Relaxed structures: Y2RuAgC

In Y2RuAgC, every Ru atom was replaced by Cu or Os. Each began in the structure of Y2RuAgC, and the atoms and the lattice relaxed within its symmetry.

Y2RuAgC (P4/mmm), relaxed in MS-PBEl (VASP):
{"group": "P4/mmm", "cell": {"a": 4.996, "c": 3.882}, "sites": [["Ag", "1c", 0.5, 0.5, 0], ["C", "1b", 0, 0, 0.5], ["Ru", "1a", 0, 0, 0], ["Y", "2e", 0, 0.5, 0.5]]}

Y2RuAgC (P4/mmm), relaxed in optB88-vdW (CP2K):
{"group": "P4/mmm", "cell": {"a": 4.987, "c": 3.907}, "sites": [["Ag", "1c", 0.5, 0.5, 0], ["C", "1b", 0, 0, 0.5], ["Ru", "1a", 0, 0, 0], ["Y", "2e", 0, 0.5, 0.5]]}

Y2CuAgC (P4/mmm), relaxed in PBEsol (our DFT code):
{"group": "P4/mmm", "cell": {"a": 4.919, "c": 3.784}, "sites": [["Ag", "1c", 0.5, 0.5, 0], ["C", "1b", 0, 0, 0.5], ["Cu", "1a", 0, 0, 0], ["Y", "2e", 0, 0.5, 0.5]]}

Y2CuAgC (P4/mmm), relaxed in MS-PBEl (VASP):
{"group": "P4/mmm", "cell": {"a": 4.975, "c": 3.851}, "sites": [["Ag", "1c", 0.5, 0.5, 0], ["C", "1b", 0, 0, 0.5], ["Cu", "1a", 0, 0, 0], ["Y", "2e", 0, 0.5, 0.5]]}

Y2CuAgC (P4/mmm), relaxed in HSE06 (our DFT code):
{"group": "P4/mmm", "cell": {"a": 4.962, "c": 3.883}, "sites": [["Ag", "1c", 0.5, 0.5, 0], ["C", "1b", 0, 0, 0.5], ["Cu", "1a", 0, 0, 0], ["Y", "2e", 0, 0.5, 0.5]]}

Y2CuAgC (P4/mmm), relaxed in HISS (our DFT code):
{"group": "P4/mmm", "cell": {"a": 4.96, "c": 3.891}, "sites": [["Ag", "1c", 0.5, 0.5, 0], ["C", "1b", 0, 0, 0.5], ["Cu", "1a", 0, 0, 0], ["Y", "2e", 0, 0.5, 0.5]]}

Y2CuAgC (P4/mmm), relaxed in optB88-vdW (CP2K):
{"group": "P4/mmm", "cell": {"a": 4.97, "c": 3.865}, "sites": [["Ag", "1c", 0.5, 0.5, 0], ["C", "1b", 0, 0, 0.5], ["Cu", "1a", 0, 0, 0], ["Y", "2e", 0, 0.5, 0.5]]}

Y2OsAgC (P4/mmm), relaxed in PBEsol (our DFT code):
{"group": "P4/mmm", "cell": {"a": 4.929, "c": 3.865}, "sites": [["Ag", "1c", 0.5, 0.5, 0], ["C", "1b", 0, 0, 0.5], ["Os", "1a", 0, 0, 0], ["Y", "2e", 0, 0.5, 0.5]]}

Y2OsAgC (P4/mmm), relaxed in MS-PBEl (VASP):
{"group": "P4/mmm", "cell": {"a": 5.0, "c": 3.883}, "sites": [["Ag", "1c", 0.5, 0.5, 0], ["C", "1b", 0, 0, 0.5], ["Os", "1a", 0, 0, 0], ["Y", "2e", 0, 0.5, 0.5]]}

Y2OsAgC (P4/mmm), relaxed in HSE06 (our DFT code):
{"group": "P4/mmm", "cell": {"a": 4.989, "c": 3.865}, "sites": [["Ag", "1c", 0.5, 0.5, 0], ["C", "1b", 0, 0, 0.5], ["Os", "1a", 0, 0, 0], ["Y", "2e", 0, 0.5, 0.5]]}

Y2OsAgC (P4/mmm), relaxed in HISS (our DFT code):
{"group": "P4/mmm", "cell": {"a": 4.989, "c": 3.851}, "sites": [["Ag", "1c", 0.5, 0.5, 0], ["C", "1b", 0, 0, 0.5], ["Os", "1a", 0, 0, 0], ["Y", "2e", 0, 0.5, 0.5]]}

Y2OsAgC (P4/mmm), relaxed in optB88-vdW (CP2K):
{"group": "P4/mmm", "cell": {"a": 4.996, "c": 3.894}, "sites": [["Ag", "1c", 0.5, 0.5, 0], ["C", "1b", 0, 0, 0.5], ["Os", "1a", 0, 0, 0], ["Y", "2e", 0, 0.5, 0.5]]}
